Relaxed structures: BiO2

A uniaxial stress strained BiO2 along [001]. Positive strain is tensile. The atoms and the rest of the lattice relaxed, so that the only stress is the imposed one.

BiO2 (P42/mnm), +1.2% uniaxial strain along [001], relaxed in r2SCAN (VASP):
{"group": "P4_2/mnm", "cell": {"a": 5.087, "c": 3.582}, "sites": [["Bi", "2b", 0, 0, 0.5], ["O", "4f", 0.1913, 0.1913, 0]]}

BiO2 (P42/mnm), +1.2% uniaxial strain along [001], relaxed in PBEsol (VASP):
{"group": "P4_2/mnm", "cell": {"a": 5.084, "c": 3.573}, "sites": [["Bi", "2b", 0, 0, 0.5], ["O", "4f", 0.1914, 0.1914, 0]]}

BiO2 (P42/mnm), +2.4% uniaxial strain along [001], relaxed in r2SCAN (VASP):
{"group": "P4_2/mnm", "cell": {"a": 5.063, "c": 3.624}, "sites": [["Bi", "2b", 0, 0, 0.5], ["O", "4f", 0.1902, 0.1902, 0]]}

BiO2 (P42/mnm), +2.4% uniaxial strain along [001], relaxed in PBEsol (VASP):
{"group": "P4_2/mnm", "cell": {"a": 5.059, "c": 3.615}, "sites": [["Bi", "2b", 0, 0, 0.5], ["O", "4f", 0.1903, 0.1903, 0]]}

BiO2 (P42/mnm), +3.6% uniaxial strain along [001], relaxed in r2SCAN (VASP):
{"group": "P4_2/mnm", "cell": {"a": 5.039, "c": 3.667}, "sites": [["Bi", "2b", 0, 0, 0.5], ["O", "4f", 0.1893, 0.1893, 0]]}

BiO2 (P42/mnm), +3.6% uniaxial strain along [001], relaxed in PBEsol (VASP):
{"group": "P4_2/mnm", "cell": {"a": 5.035, "c": 3.658}, "sites": [["Bi", "2b", 0, 0, 0.5], ["O", "4f", 0.1893, 0.1893, 0]]}

BiO2 (P42/mnm), +3.6% uniaxial strain along [001], other dimensions held, relaxed in r2SCAN (VASP):
{"group": "P4_2/mnm", "cell": {"a": 5.111, "c": 3.667}, "sites": [["Bi", "2b", 0, 0, 0.5], ["O", "4f", 0.1898, 0.1898, 0]]}

BiO2 (P42/mnm), +3.6% uniaxial strain along [001], other dimensions held, relaxed in PBEsol (VASP):
{"group": "P4_2/mnm", "cell": {"a": 5.109, "c": 3.658}, "sites": [["Bi", "2b", 0, 0, 0.5], ["O", "4f", 0.1898, 0.1898, 0]]}
